Relaxed structures: WRuO4

One point defect at a time was put into WRuO4: O vacancy (next to 1 Ru and 2 W); O vacancy (next to 2 Ru and 1 W); W vacancy. The perfect cell has 24 atoms. Its lattice was held, and the atoms relaxed.

A neutral O vacancy (next to 1 Ru and 2 W) in WRuO4 (P-421m), 24-atom cell, relaxed in PBEsol:
23
Lattice="-4.7586 -4.7586 0 -4.7586 4.7586 0 4.7586 0 -5.6687" pbc="T T T"
O -0.966 -3.384 -5.035
O -3.857 -1.379 -5.048
O 1.004 -1.413 -5.035
O -1 1.478 -5.048
W -2.396 0.017 -4.858
W 2.368 0.012 -4.902
O -1.376 3.755 -3.651
O -1.385 -0.994 -3.563
O -3.364 0.985 -3.629
O 1.377 1.003 -3.627
Ru 0.01 -2.389 -3.485
Ru -0.002 2.381 -3.482
Ru -7.151 0.013 -2.192
O -5.807 1.38 -2.083
O -3.759 3.428 -2.083
O -3.696 -1.402 -2.014
Ru -2.287 -0.092 -1.963
O -0.977 1.316 -2.014
W -4.767 2.388 -0.893
W -4.766 -2.372 -0.84
O -3.392 1.013 -0.658
O -3.353 -3.785 -0.643
O -6.154 -0.984 -0.633

A neutral O vacancy (next to 2 Ru and 1 W) in WRuO4 (P-421m), 24-atom cell, relaxed in PBEsol:
23
Lattice="-4.7586 -4.7586 0 -4.7586 4.7586 0 4.7586 0 -5.6687" pbc="T T T"
O -0.995 -3.357 -5.064
O -3.813 -1.416 -5.077
O 0.961 -1.401 -4.93
O -1.003 1.394 -4.94
W -2.419 -0.022 -4.829
W 2.343 -0.019 -4.784
O -1.472 -1.093 -3.572
O -3.49 0.925 -3.572
O 1.42 1.091 -3.563
O -1.306 3.817 -3.563
Ru 0.012 2.409 -3.462
Ru -0.18 -2.541 -3.369
Ru -2.386 0.011 -2.17
Ru -6.801 0.355 -2.224
O -3.737 -1.34 -2.053
O -3.87 3.286 -2.071
O -1.008 1.389 -2.046
W -4.869 2.287 -0.873
W -4.747 -2.35 -0.821
O -3.268 -3.709 -0.659
O -6.106 -0.871 -0.659
O -1.485 -1.06 -0.649
O -3.457 0.912 -0.649

A neutral W vacancy in WRuO4 (P-421m), 24-atom cell, relaxed in PBEsol:
23
Lattice="-4.7586 -4.7586 0 -4.7586 4.7586 0 4.7586 0 -5.6687" pbc="T T T"
O -0.923 -3.302 -4.974
O 0.923 -1.456 -4.974
W 2.379 0 -4.974
W -2.379 0 -4.84
O -3.688 -1.309 -4.73
O -1.071 1.309 -4.73
O 1.371 1.008 -3.641
O -1.371 3.75 -3.641
O -1.34 -1.039 -3.532
O -3.418 1.039 -3.532
Ru 0 2.379 -3.497
Ru 0 -2.379 -3.371
O -5.819 1.319 -2.257
O -3.698 3.44 -2.257
Ru -7.138 0 -2.238
Ru -2.379 0 -2.224
O -3.74 -1.361 -2.081
O -1.019 1.361 -2.081
W -4.759 -2.379 -0.84
O -3.364 -3.774 -0.695
O -6.153 -0.985 -0.695
O -1.514 -0.865 -0.688
O -3.245 0.865 -0.688
